Computed properties of SrSF6 (C2/m)

SrSF6 was modelled from SrTeF6 (C2/m) by replacing Te by S.

We optimised the atoms and lattice with plane-wave PBEsol in our DFT code, keeping the symmetry. For comparison we relaxed it with the hybrid HSE06 (our DFT code).

Computing times, on virtual CPUs of a shared AMD EPYC server
Method | k-points | One run
PBEsol (our DFT code) | 6×6×6 | 28 s on 1 CPU
HSE06 (our DFT code) | 3×3×3 | 36 s on 1 CPU
One run is the wall time to compute the 8-atom cell from scratch, at fixed geometry with those k-points, plus any analysis of its bands, orbitals and charges, which differs between methods. Semilocal runs correct the energies, forces and stresses of HSE06 (our DFT code) for a coarse k-mesh, and a single run's time leaves them out.

A machine-learned potential finds that this structure, once disturbed, distorts and gains at least 67 meV per atom. The formation energy's elemental references include the S8 molecule. The HSE06 k-mesh is coarse, which can put its gap about 0.05 eV off.

The crystal is monoclinic (C2/m). Its primitive cell in POSCAR format:
SrSF6
1.0
4.886 -2.9968 -0.304
4.886 2.9968 -0.304
-2.9536 0 4.9294
F Sr S
6 1 1
Direct
0.2854 0.2854 0.4068
0.7146 0.7146 0.5932
0.7762 0.3405 0.7691
0.2238 0.6595 0.2309
0.6595 0.2238 0.2309
0.3405 0.7762 0.7691
0 0 0
0.5 0.5 0.5

Band gap (eV): PBEsol gives 3.97, HSE06 gives 5.35
Formation energy (eV/atom): PBEsol gives −2.360, HSE06 gives −2.292
Volume per atom (Å³): PBEsol gives 17.37, HSE06 gives 17.56
Harmonic-mean electron mass (m_e): PBEsol gives 1.324, HSE06 gives 1.233
Long-wavelength refractive index: PBEsol gives 1.54

In PBEsol the gap is nearly direct; the valence edge is mainly F p and S s; the conduction edge is mainly S p and F p. Local-orbital vdW-DF-cx in the program SIESTA has no result, as its relaxation didn't settle in 14 steps. r2SCAN in our DFT code has no result, as its relaxation didn't settle in 14 steps.

At 0 K, PBEsol finds it unstable, with imaginary vibration at the zone centre (down to 117i cm⁻¹).